Relaxed structures: TiO2

In TiO2, every Ti atom was replaced by V, Zr or Hf. Each began in the structure of TiO2, and the atoms and the lattice relaxed within its symmetry.

ZrO2 (I41/amd), relaxed in PBE (VASP):
{"group": "I4_1/amd", "origin": 2, "cell": {"a": 4.032, "c": 10.771}, "sites": [["O", "8e", 0, 0.25, 0.1739], ["Zr", "4b", 0, 0.25, 0.375]]}

ZrO2 (I41/amd), held on the lattice of TiO2, relaxed in PBE (VASP):
{"group": "I4_1/amd", "origin": 2, "cell": {"a": 3.803, "c": 9.712}, "sites": [["O", "8e", 0, 0.25, 0.1641], ["Zr", "4b", 0, 0.25, 0.375]]}
